Relaxed structures: NiO

A uniaxial stress strained a sheet of NiO in its plane, at right angles to a shortest lattice vector. Positive strain is tensile. The atoms and the rest of the lattice relaxed, so that the only stress is the imposed one.

A sheet of NiO, -2.4% uniaxial strain in its plane, at right angles to a shortest lattice vector, spin-polarized, relaxed in PBEsol (VASP):
4
Lattice="0 3.8155 0 -3.6837 0 0 0 0 15.2046" pbc="T T F"
Ni -1.842 0 7.646
O 0 0 7.599
O -1.842 1.908 7.606
Ni 0 1.908 7.559

A sheet of NiO, -1.2% uniaxial strain in its plane, at right angles to a shortest lattice vector, spin-polarized, relaxed in PBEsol (VASP):
4
Lattice="0 3.7941 0 -3.729 0 0 0 0 15.2046" pbc="T T F"
Ni -1.864 0 7.635
O 0 0 7.6
O -1.864 1.897 7.604
Ni 0 1.897 7.57

A sheet of NiO, +1.2% uniaxial strain in its plane, at right angles to a shortest lattice vector, spin-polarized, relaxed in PBEsol (VASP):
4
Lattice="0 3.753 0 -3.8196 0 0 0 0 15.2046" pbc="T T F"
Ni -1.91 0 7.62
O 0 0 7.603
O -1.91 1.877 7.601
Ni 0 1.877 7.585

A sheet of NiO, +2.4% uniaxial strain in its plane, at right angles to a shortest lattice vector, spin-polarized, relaxed in PBEsol (VASP):
4
Lattice="0 3.7328 0 -3.8649 0 0 0 0 15.2046" pbc="T T F"
Ni -1.932 0 7.618
O 0 0 7.603
O -1.932 1.866 7.601
Ni 0 1.866 7.587

A sheet of NiO, +2.4% uniaxial strain in its plane, at right angles to a shortest lattice vector, other dimensions held, spin-polarized, relaxed in PBEsol (VASP):
4
Lattice="0 3.7743 0 -3.8649 0 0 0 0 15.2046" pbc="T T F"
Ni -1.932 0 7.602
O 0 0 7.603
O -1.932 1.887 7.602
Ni 0 1.887 7.602
